Tetragonal SrSc2TiO6 from first principles

The starting structure is that of LaAlO3 (Pm-3m), with Al replaced by Sc and La replaced by equal parts of Sr and Ti in one ordered arrangement.

The geometry is from PBEsol (VASP, 520 eV cutoff) under symmetry constraints. Single-point runs followed with the hybrid HSE06 (VASP). Values from the machine-learned potential MACE-MPA-0 follow a separate relaxation.

Computing times, on virtual CPUs of a shared server
Method | k-points | One run
PBEsol (VASP) | 8×8×4 | not given
TPSS (Quantum ESPRESSO) | 8×8×4 | 8.1 min on 8 CPUs
HSE06 (VASP) | 5×5×2 | not given
MACE-MPA-0 | n/a | under 1 s on 1 CPU
One run is the wall time to compute the 10-atom cell from scratch, at fixed geometry with those k-points, plus any analysis of its bands, orbitals and charges, which differs between methods.

A machine-learned potential finds that this structure, once disturbed, distorts and gains at least 630 meV per atom.

The crystal is tetragonal (P4/mmm). Its primitive cell in fractional coordinates:
a, b, c = 3.916, 3.916, 8.089 Å; α, β, γ = 90°, 90°, 90°
O 0.5 0 0.6944
O 0 0.5 0.6944
O 0 0 0
O 0.5 0 0.3056
O 0 0.5 0.3056
O 0 0 0.5
Sc 0 0 0.7414
Sc 0 0 0.2586
Ti 0.5 0.5 0.5
Sr 0.5 0.5 0

Sr has 4 O at 2.77 Å; Sc has 6 O at 1.95 to 2.09 Å.

Property | PBEsol | HSE06 | MACE-MPA-0
Band gap (eV) | 0.23 | 0.90 | n/a
Formation energy (eV/atom) | −2.631 | n/a | −2.689
Volume per atom (Å³) | 12.40 | n/a | 12.92

The PBEsol gap is so narrow that the bands may be crossed or inverted.

At 0 K, MACE-MPA-0 finds it unstable, with imaginary vibration at the zone centre (down to 328i cm⁻¹).